Relaxed structures: CaLaCu4Ge4

One point defect at a time was put into CaLaCu4Ge4: Cu vacancy (site 2 of 2); Cu interstitial; La interstitial. The perfect cell has 30 atoms. Its lattice was held, and the atoms relaxed.

A neutral Cu vacancy (site 2 of 2) in CaLaCu4Ge4 (C2/m), 30-atom cell, relaxed in PBE:
29
Lattice="3.2136 0 -7.7425 -5.552 -6.3055 -0.0495 -5.552 6.3055 -0.0495" pbc="T T T"
La -2.326 -2.096 -7.79
La -2.326 2.096 -7.79
Cu -5.527 -2.087 -6.838
Cu -0.003 0 -6.763
Cu -5.527 2.087 -6.838
Ge -4.346 -4.196 -6.348
Ge -4.299 0 -6.338
Ge -4.346 4.196 -6.348
Ge -1.997 -4.219 -5.359
Ge -1.997 4.219 -5.359
Ge -1.969 0 -5.259
Cu -0.792 -2.122 -4.854
Cu -6.328 0 -4.9
Cu -0.792 2.122 -4.854
Ca -3.929 -2.113 -3.905
Ca 1.573 0 -3.888
Ca -3.929 2.113 -3.905
Cu -7.085 -2.099 -2.985
Cu -7.085 2.099 -2.985
Ge -5.949 -4.266 -2.509
Ge -5.856 0 -2.466
Ge -5.949 4.266 -2.509
Ge -3.576 -4.216 -1.515
Ge -3.467 0 -1.512
Ge -3.576 4.216 -1.515
Cu -7.929 0 -1.074
Cu -2.362 -2.121 -1.014
Cu -2.362 2.121 -1.014
La -0.04 0 -0.018

A neutral Cu interstitial in CaLaCu4Ge4 (C2/m), 30-atom cell, relaxed in PBE:
31
Lattice="3.2136 0 -7.7425 -5.552 -6.3055 -0.0495 -5.552 6.3055 -0.0495" pbc="T T T"
Cu -5.486 -2.102 -6.816
Cu 0.043 0.02 -6.793
Cu -5.509 2.081 -6.842
Ge -4.321 -4.182 -6.368
Ge -4.321 -0.021 -6.368
Ge -4.337 4.204 -6.399
Ge -1.956 -4.178 -5.377
Ge -1.956 -0.026 -5.377
Ge -1.972 4.204 -5.409
Cu -0.762 -2.102 -4.854
Cu -6.35 -0.01 -4.923
Cu -0.798 2.111 -4.874
Ca -3.953 -5.881 -3.928
Ca -3.953 -2.102 -3.928
Ca -3.953 1.677 -3.928
Cu -3.952 4.204 -3.93
Cu -7.142 -2.102 -3.005
Cu -7.108 2.112 -2.982
Cu -1.556 -0.01 -2.933
Ge -5.95 -4.178 -2.479
Ge -5.95 -0.026 -2.479
Ge -5.932 4.204 -2.449
Ge -3.584 -4.182 -1.488
Ge -3.584 -0.021 -1.488
Ge -3.568 4.204 -1.46
Cu -7.948 0.02 -1.063
Cu -2.418 -2.102 -1.043
Cu -2.397 2.082 -1.014
La -5.559 -6.287 -0.057
La -5.559 -2.102 -0.057
La -5.559 2.084 -0.057

A neutral La interstitial in CaLaCu4Ge4 (C2/m), 30-atom cell, relaxed in PBE:
31
Lattice="3.2136 0 -7.7425 -5.552 -6.3055 -0.0495 -5.552 6.3055 -0.0495" pbc="T T T"
Cu -5.578 -2.244 -7.251
Ge -4.454 -4.433 -6.568
Cu -0.089 -0.265 -6.575
Ge -4.455 -0.05 -6.572
Cu -5.632 2.078 -6.623
Ge -4.263 4.044 -6.099
Ge -1.953 4.069 -5.396
Ge -2.195 -4.205 -5.291
Ge -2.213 -0.248 -5.28
Cu -6.427 0.088 -4.966
Cu -0.777 -2.229 -4.854
Cu -0.923 1.768 -4.905
Ca -4.852 -2.239 -4.766
Ca -3.945 1.885 -3.921
La -3.945 6.26 -3.921
Ca -3.038 -2.239 -3.076
Cu -7.113 -2.229 -2.988
Cu -1.463 0.088 -2.876
Cu -6.967 1.768 -2.937
Ge -5.695 -4.205 -2.55
Ge -5.677 -0.248 -2.562
Ge -5.937 4.069 -2.445
Ge -3.627 4.044 -1.742
Ge -3.436 -4.433 -1.274
Cu -7.801 -0.265 -1.267
Ge -3.435 -0.05 -1.269
Cu -2.259 2.078 -1.218
Cu -2.312 -2.244 -0.59
La -5.552 -2.229 -0.049
La -5.552 1.956 -0.049
La -5.552 6.171 -0.049
